Computed properties of NiAg6 (R-3m)

NiAg6 was modelled from PdAg6 (R-3m) by replacing Pd by Ni.

VASP relaxed the cell in PBEsol, with PBE PAW potentials (Ni, Ag), a 450 eV cutoff, Gaussian smearing of 0.1 eV. A copy was also relaxed with the machine-learned potential PET-OMat-S and r2SCAN (VASP).

Computing times, on virtual CPUs of a shared Intel Xeon server
Method | k-points | One run
PBEsol (VASP) | 10×10×10 | not given
OFR2 (VASP) | 10×10×10 | not given
r2SCAN (VASP) | 10×10×10 | not given
PET-OMat-S | n/a | under 1 s on 1 CPU
PBEsol+DMFT (w2dynamics) | 10×10×10 | 13 min on 8 CPUs
One run is the wall time to compute the 7-atom cell from scratch, at fixed geometry with those k-points, plus any analysis of its bands, orbitals and charges, which differs between methods. DMFT's k-points and times are for primitive cells, which can have fewer atoms, and one run covers its bands and all the iterations of its loop.

A machine-learned potential finds that this structure, once disturbed, distorts and gains at least 30 meV per atom. The properties listed below are for a state with no moment on Ni. The density of states is a broadened average over interpolated bands, and can be 20% or more from the value at the Fermi level itself.

The crystal is trigonal (R-3m). Its primitive cell in POSCAR format:
NiAg6
1.0
-4.4716 0 0
2.2358 -3.8725 0
2.2358 1.2908 6.3949
Ni Ag
1 6
Direct
0 0 0
0.279 0.1395 0.4185
0.721 0.8605 0.5815
0.575 0.2875 0.8625
0.425 0.7125 0.1375
0.8549 0.4275 0.2824
0.1451 0.5725 0.7176

Property | Method and value
Formation energy (eV/atom) | PBEsol gives 0.139, PET-OMat-S gives 0.124, r2SCAN gives 0.155
Volume per atom (Å³) | PBEsol gives 15.82, PET-OMat-S gives 16.84, r2SCAN gives 16.41
Density of states at E_F (states/eV per atom) | PBEsol gives 0.38, r2SCAN gives 0.36

It has no band gap in PBEsol. The tight-binding model GFN1-xTB has no result, as it failed a test of convergence. Dynamical mean-field theory (PBEsol+DMFT in w2dynamics; U = 8.5 eV and J = 0.93 eV on Ni d) describes the paramagnet at 600 K. Such results depend on U and J. The paramagnet is a Fermi liquid. It has a mass enhancement of 1.8 and no large unscreened d moment.

At 0 K, PET-OMat-S finds almost no stiffness against one strain. In PBEsol it is unstable against its elements.